Computed properties of CsYGa4H4 (P2/m)

This crystal was built from CsEuGa4H4 (P2/m; itself made from BaGa2H2 by substitution) by replacing Eu by Y.

Method
The geometry is from PBEsol (420 eV cutoff) under symmetry constraints. Values from the machine-learned potential PET-OMat-S follow a separate relaxation.

Computing times, on virtual CPUs of a shared Intel Xeon (Granite Rapids) server
Method | k-points | One run
PBEsol | 6×8×4 | 40 s on 1 CPU
r2SCAN | 6×8×4 | 67 s on 1 CPU
PET-OMat-S | n/a | under 1 s on 1 CPU
One run is the wall time to compute the 10-atom cell from scratch, at fixed geometry with those k-points, plus any analysis of its bands, orbitals and charges, which differs between methods.

The density of states is a broadened average over interpolated bands, and can be 20% or more from the value at the Fermi level itself.

Structure
data_CsYGa4H4
_symmetry_space_group_name_H-M 'P2/m'
_symmetry_Int_Tables_number 10
_cell_length_a 4.769
_cell_length_b 4.279
_cell_length_c 7.713
_cell_angle_alpha 90
_cell_angle_beta 90.21
_cell_angle_gamma 90
loop_
_atom_site_label
_atom_site_fract_x
_atom_site_fract_y
_atom_site_fract_z
H1 0.1437 0 0.7257
H2 0.0791 0.5 0.1265
Ga1 0.5081 0 0.3233
Ga2 0.4358 0.5 0.1583
Cs1 0 0.5 0.5
Y1 0 0 0

Properties
Property | Method and value
Formation energy (eV/atom) | PBEsol gives −0.264, PET-OMat-S gives −0.206
Volume per atom (Å³) | PBEsol gives 15.74, PET-OMat-S gives 16.81
Bulk modulus (GPa) | PET-OMat-S gives 37
Density of states at E_F (states/eV per atom) | PBEsol gives 0.09

It has no band gap in PBEsol, and the states at the Fermi level are mainly Ga p and Y d.

Stability
At 0 K, PET-OMat-S finds it unstable, with imaginary vibration at the zone centre (down to 74i cm⁻¹).